Computed properties of CrGeSTe (R-3m)

CrGeSTe was derived from SnGeSTe (Cm; itself made from GeTe by substitution) by replacing Sn by Cr.

Method
PBEsol: plane-wave DFT, gave the structure
r2SCAN: meta-GGA DFT, relaxed for itself
HSE06: hybrid DFT, relaxed for itself

Computing times, on virtual CPUs of a shared Intel Xeon server
Method | k-points | One run
PBEsol | 11×11×3 | 2.5 min on 2 CPUs
r2SCAN | 11×11×3 | 82 s on 4 CPUs
HSE06 | 10×10×3 | 2.9 min on 16 CPUs
PBEsol+DMFT (w2dynamics) | 10×10×10 | not given
One run is the wall time to compute the 8-atom cell from scratch, at fixed geometry with those k-points, plus any analysis of its bands, orbitals and charges, which differs between methods. DMFT's k-points and times are for primitive cells, which can have fewer atoms, and one run covers its bands and all the iterations of its loop.

A machine-learned potential finds that this structure, once disturbed, distorts and gains at least 20 meV per atom. The formation energy's elemental references include the S8 molecule. The density of states is a broadened average over interpolated bands, and can be 20% or more from the value at the Fermi level itself. Bulk CrGeSTe was computed with parallel spins. At its relaxed geometry under PBEsol, the lower of two antiparallel starts ends about 30 meV per magnetic atom higher, and no other order was tried.

Structure
{"space_group": "R-3m (No. 166, hexagonal axes)", "abc_angstrom": [3.865, 3.865, 37.523], "angles": [90, 90, 120], "sites": [["S", "6c", 0, 0, 0.1329], ["Ge", "6c", 0, 0, 0.2398], ["Cr", "3b", 0, 0, 0.5], ["Cr", "3a", 0, 0, 0], ["Te", "6c", 0, 0, 0.3761]]}

Stability
At 0 K, PBEsol finds no imaginary vibration at the zone centre, though r2SCAN finds almost no stiffness against one strain.

Properties
Property | PBEsol | r2SCAN | HSE06
Formation energy (eV/atom) | −0.100 | −0.277 | −0.357
Spin moment per atom (μB) | 1.00 | 1.00 | 1.00
Volume per atom (Å³) | 20.23 | 22.33 | 22.73
Density of states at E_F (states/eV per atom) | 0.34 | 0.34 | n/a
Highest phonon at Γ (cm⁻¹) | 217 | 262 | n/a

It has no band gap in PBEsol. The machine-learned potential SevenNet-0 has no result, as it relaxes the crystal to another structure. Dynamical mean-field theory (PBEsol+DMFT in w2dynamics; U = 4.5 eV and J = 0.7 eV on Cr d; a static U of 3 eV on S p and 2 eV on Te p) describes the paramagnet at 600 K. Such results depend on U and J, and some true Mott insulators stay metals. The paramagnet is a bad metal, in which d electrons of Cr scatter too strongly to form quasiparticles, so it has no mass enhancement. It has unscreened d moments of up to 4.3 μB.